Rb2LiInCl6 (P4/mmm)

Rb2LiInCl6 was derived from Cs2LiInI6 (P4/mmm; itself made from CsPbI3 by substitution) by replacing I by Cl, then replacing Cs by Rb.

The geometry is from PBEsol (GPAW, 550 eV cutoff) under symmetry constraints. Single-point runs followed with the hybrid HSE06@PBE (GPAW). Values from the machine-learned potential PET-OMat-S follow a separate relaxation.

Computing times, on virtual CPUs of a shared server
Method | k-points | One run
PBEsol (GPAW) | 5×5×3 | 2.3 min on 2 CPUs
HSE06@PBE (GPAW) | 3×3×2 | 1.8 min on 2 CPUs
PET-OMat-S | n/a | under 1 s on 1 CPU
One run is the wall time to compute the 10-atom cell from scratch, at fixed geometry with those k-points, plus any analysis of its bands, orbitals and charges, which differs between methods.

A machine-learned potential finds that this structure, once disturbed, distorts and gains at least 18 meV per atom. The HSE06@PBE k-mesh misses a band edge, which was reached by a step of 0.12 eV along the PBEsol bands.

The crystal is tetragonal, P4/mmm (No. 123), with a = 5.095 Å, c = 10.392 Å. Its sites are Li 1b (0, 0, 1/2); In 1a (0, 0, 0); Cl 2f (0, 1/2, 0), 2g (0, 0, 0.2320), 2e (0, 1/2, 1/2); Rb 2h (1/2, 1/2, 0.2998). Li has 6 Cl at 2.55 to 2.78 Å; In has 6 Cl at 2.41 to 2.55 Å.

Property | PBEsol | HSE06@PBE | PET-OMat-S
Band gap (eV) | 1.14 | 2.42 | n/a
Formation energy (eV/atom) | −1.636 | n/a | −1.733
Volume per atom (Å³) | 26.98 | n/a | 29.13
Bulk modulus (GPa) | 22 | n/a | 18
Shear modulus (GPa) | 11 | n/a | 10

In PBEsol the gap is indirect; the valence edge is mainly Cl p; the conduction edge is mainly In s and Cl p.

At 0 K, PET-OMat-S finds a vibration that is very soft or unstable.